Relaxed structures: LuTaO4

In LuTaO4, one Ta atom in 4 was replaced by Te or Au. All runs used one cell of 24 atoms, in which the atoms and the lattice relaxed.

Te substituting for Ta in LuTaO4 (C2/c), 1 in 4, spin-polarized, relaxed in HSE06:
24
Lattice="0.1585 -5.4421 3.8325 0.1585 5.4421 3.8325 -6.934 0 -0.0212" pbc="T T T"
O -2.407 -0.382 0.807
Te -4.294 1.092 0.945
O -6.181 -0.382 1.083
O -4.55 -2.253 2.505
O -1.059 3.142 2.511
O -4.148 0.358 2.815
Lu -2.484 -1.431 2.857
Ta -5.981 -1.118 2.874
Lu -5.946 4.011 2.865
O -0.823 0.345 3.004
O -0.437 -2.301 3.232
O -3.88 3.189 3.218
O -6.204 2.281 4.42
O -2.73 -3.133 4.463
O -5.837 -0.351 4.649
Lu -0.669 -4.035 4.788
Ta -0.669 1.101 4.788
Lu -4.136 1.484 4.777
O -2.434 -0.351 4.905
O -5.542 -3.133 5.092
O -2.068 2.281 5.135
O -0.514 0.345 6.572
Ta -2.29 -1.118 6.681
O -4.123 0.358 6.739

Te substituting for Ta in LuTaO4 (C2/c), 1 in 4, spin-polarized, relaxed in PBEsol:
24
Lattice="0.15 -5.4044 3.8198 0.15 5.4044 3.8198 -6.8973 0 -0.0071" pbc="T T T"
O -2.426 -0.363 0.818
Te -4.273 1.091 0.951
O -6.121 -0.363 1.083
O -4.523 -2.272 2.508
O -1.05 3.104 2.509
O -4.137 0.323 2.835
Lu -2.478 -1.422 2.853
Ta -5.945 -1.115 2.885
Lu -5.919 3.982 2.868
O -0.824 0.337 2.98
O -0.449 -2.3 3.219
O -3.873 3.132 3.213
O -6.172 2.288 4.419
O -2.696 -3.071 4.453
O -5.816 -0.337 4.663
Lu -0.675 -3.999 4.774
Ta -0.675 1.096 4.774
Lu -4.123 1.463 4.77
O -2.431 -0.337 4.878
O -5.551 -3.071 5.088
O -2.075 2.288 5.122
O -0.526 0.337 6.567
Ta -2.301 -1.115 6.656
O -4.11 0.323 6.706

Te substituting for Ta in LuTaO4 (C2/c), 1 in 4, spin-polarized, relaxed in r2SCAN:
24
Lattice="0.1516 -5.4308 3.8244 0.1516 5.4308 3.8244 -6.9347 0 -0.0087" pbc="T T T"
O -2.403 -0.382 0.809
Te -4.296 1.1 0.951
O -6.189 -0.382 1.092
O -4.547 -2.26 2.508
O -1.055 3.124 2.508
O -4.14 0.352 2.825
Lu -2.49 -1.421 2.857
Ta -5.985 -1.13 2.882
Lu -5.951 4.01 2.869
O -0.84 0.346 2.998
O -0.451 -2.307 3.226
O -3.894 3.17 3.218
O -6.205 2.289 4.424
O -2.726 -3.11 4.458
O -5.834 -0.349 4.652
Lu -0.677 -4.03 4.779
Ta -0.677 1.112 4.779
Lu -4.145 1.472 4.775
O -2.455 -0.349 4.899
O -5.563 -3.11 5.093
O -2.085 2.289 5.126
O -0.515 0.346 6.561
Ta -2.304 -1.13 6.668
O -4.149 0.352 6.725

Au substituting for Ta in LuTaO4 (C2/c), 1 in 4, relaxed in HSE06:
24
Lattice="0.1839 -5.3986 3.8724 0.1839 5.3986 3.8724 -6.8453 0 -0.0705" pbc="T T T"
O -2.562 -0.361 0.832
Au -4.232 0.877 0.924
O -5.903 -0.361 1.016
O -4.473 -2.215 2.485
O -1.035 3.135 2.514
Lu -5.822 3.918 2.799
Lu -2.459 -1.48 2.922
Ta -5.857 -1.061 2.896
O -4.157 0.428 2.865
O -0.728 0.338 3.004
O -3.808 3.184 3.236
O -0.401 -2.264 3.277
O -6.114 2.29 4.432
O -2.663 -3.17 4.513
O -5.733 -0.352 4.698
Lu -0.626 -3.974 4.832
Ta -0.626 1.07 4.832
Lu -4.048 1.522 4.796
O -2.364 -0.352 4.895
O -5.434 -3.17 5.079
O -1.983 2.29 5.161
Ta -2.24 -1.061 6.697
O -0.524 0.338 6.659
O -3.94 0.428 6.728

Au substituting for Ta in LuTaO4 (C2/c), 1 in 4, relaxed in PBEsol:
24
Lattice="0.1705 -5.3574 3.8606 0.1705 5.3574 3.8606 -6.8173 0 -0.0478" pbc="T T T"
O -2.538 -0.355 0.84
Au -4.218 0.885 0.935
O -5.898 -0.355 1.031
O -4.457 -2.224 2.487
O -1.023 3.088 2.508
Lu -5.803 3.896 2.812
Lu -2.463 -1.461 2.919
Ta -5.844 -1.068 2.914
O -4.141 0.41 2.889
O -0.747 0.328 2.992
O -3.809 3.134 3.244
O -0.425 -2.27 3.271
O -6.097 2.296 4.439
O -2.649 -3.107 4.507
O -5.713 -0.339 4.711
Lu -0.639 -3.949 4.82
Ta -0.639 1.067 4.82
Lu -4.048 1.503 4.796
O -2.382 -0.339 4.881
O -5.447 -3.107 5.085
O -1.999 2.296 5.152
O -0.531 0.328 6.648
Ta -2.251 -1.068 6.678
O -3.954 0.41 6.703

Au substituting for Ta in LuTaO4 (C2/c), 1 in 4, relaxed in r2SCAN:
24
Lattice="0.174 -5.3827 3.8686 0.174 5.3827 3.8686 -6.8435 0 -0.0529" pbc="T T T"
O -2.543 -0.36 0.835
Au -4.234 0.887 0.934
O -5.925 -0.36 1.033
O -4.474 -2.223 2.493
O -1.031 3.112 2.515
Lu -5.824 3.921 2.815
Lu -2.469 -1.462 2.921
Ta -5.865 -1.075 2.912
O -4.143 0.414 2.888
O -0.749 0.337 3.003
O -3.82 3.16 3.244
O -0.419 -2.27 3.274
O -6.117 2.297 4.445
O -2.659 -3.134 4.509
O -5.734 -0.35 4.708
Lu -0.638 -3.969 4.829
Ta -0.638 1.078 4.829
Lu -4.06 1.509 4.803
O -2.385 -0.35 4.897
O -5.461 -3.134 5.096
O -2.002 2.297 5.16
Ta -2.255 -1.075 6.693
O -0.527 0.337 6.655
O -3.977 0.414 6.717
